Relaxed structures: BaPd2As2

The amount of K in BaPd2As2 was varied, by putting it in place of one Ba atom in cells of 30 and 20 atoms. In each cell the atoms and the lattice relaxed.

BaPd2As2 (P4/mmm), relaxed in r2SCAN (VASP):
{"group": "P4/mmm", "cell": {"a": 4.375, "c": 5.815}, "sites": [["As", "2h", 0.5, 0.5, 0.2721], ["Ba", "1a", 0, 0, 0], ["Pd", "2e", 0, 0.5, 0.5]]}

BaPd2As2 (P4/mmm), relaxed in LDA (GPAW):
{"group": "P4/mmm", "cell": {"a": 4.29, "c": 5.609}, "sites": [["As", "2h", 0.5, 0.5, 0.2604], ["Ba", "1a", 0, 0, 0], ["Pd", "2e", 0, 0.5, 0.5]]}

BaPd2As2 (P4/mmm), relaxed in LAK (VASP):
{"group": "P4/mmm", "cell": {"a": 4.486, "c": 5.9}, "sites": [["As", "2h", 0.5, 0.5, 0.278], ["Ba", "1a", 0, 0, 0], ["Pd", "2e", 0, 0.5, 0.5]]}

K substituting for Ba in BaPd2As2 (P4/mmm), 16.7% K, relaxed in r2SCAN (VASP):
{"group": "C2/m", "cell": {"a": 14.509, "b": 8.746, "c": 12.384, "beta": 122.32}, "sites": [["As", "8j", 0.0454, 0.2512, 0.4109], ["As", "8j", 0.1204, 0.2494, 0.2571], ["As", "8j", 0.2106, 0.2494, 0.0746], ["Ba", "2b", 0, 0.5, 0], ["Ba", "4i", 0.1679, 0, 0.6671], ["Ba", "4i", 0.17, 0.5, 0.6704], ["K", "2a", 0, 0, 0], ["Pd", "4f", 0.25, 0.25, 0.5], ["Pd", "4i", 0.0817, 0, 0.3339], ["Pd", "4i", 0.083, 0.5, 0.3331], ["Pd", "4i", 0.2498, 0, 0.9983], ["Pd", "8j", 0.084, 0.2493, 0.8319]]}

K substituting for Ba in BaPd2As2 (P4/mmm), 16.7% K, relaxed in PBEsol (VASP):
{"group": "C2/m", "cell": {"a": 14.148, "b": 8.649, "c": 12.01, "beta": 121.25}, "sites": [["As", "8j", 0.0433, 0.2511, 0.415], ["As", "8j", 0.1225, 0.2493, 0.2526], ["As", "8j", 0.2085, 0.2489, 0.079], ["Ba", "2b", 0, 0.5, 0], ["Ba", "4i", 0.1679, 0, 0.6672], ["Ba", "4i", 0.1694, 0.5, 0.6695], ["K", "2a", 0, 0, 0], ["Pd", "4f", 0.25, 0.25, 0.5], ["Pd", "4i", 0.0817, 0, 0.3336], ["Pd", "4i", 0.0828, 0.5, 0.3328], ["Pd", "4i", 0.25, 0.5, 0.0016], ["Pd", "8j", 0.084, 0.2494, 0.8322]]}

K substituting for Ba in BaPd2As2 (P4/mmm), 25% K, relaxed in r2SCAN (VASP):
{"group": "I4/mmm", "cell": {"a": 8.739, "c": 11.529}, "sites": [["As", "16m", 0.2489, 0.2489, 0.1351], ["Ba", "2b", 0, 0, 0.5], ["Ba", "4c", 0, 0.5, 0], ["K", "2a", 0, 0, 0], ["Pd", "16n", 0, 0.2494, 0.2516]]}

K substituting for Ba in BaPd2As2 (P4/mmm), 25% K, relaxed in PBEsol (VASP):
{"group": "I4/mmm", "cell": {"a": 8.639, "c": 11.187}, "sites": [["As", "16m", 0.2485, 0.2485, 0.1291], ["Ba", "2b", 0, 0, 0.5], ["Ba", "4c", 0, 0.5, 0], ["K", "2a", 0, 0, 0], ["Pd", "16n", 0, 0.2501, 0.2517]]}

K substituting for Ba in BaPd2As2 (P4/mmm), 25% K, relaxed in LDA (GPAW):
{"group": "I4/mmm", "cell": {"a": 8.553, "c": 11.095}, "sites": [["As", "16m", 0.2478, 0.2478, 0.1281], ["Ba", "2b", 0, 0, 0.5], ["Ba", "4c", 0, 0.5, 0], ["K", "2a", 0, 0, 0], ["Pd", "16n", 0, 0.2492, 0.2518]]}

K substituting for Ba in BaPd2As2 (P4/mmm), 25% K, relaxed in LAK (VASP):
{"group": "I4/mmm", "cell": {"a": 8.997, "c": 11.776}, "sites": [["As", "16m", 0.249, 0.249, 0.1407], ["Ba", "2b", 0, 0, 0.5], ["Ba", "4c", 0, 0.5, 0], ["K", "2a", 0, 0, 0], ["Pd", "16n", 0, 0.2494, 0.252]]}
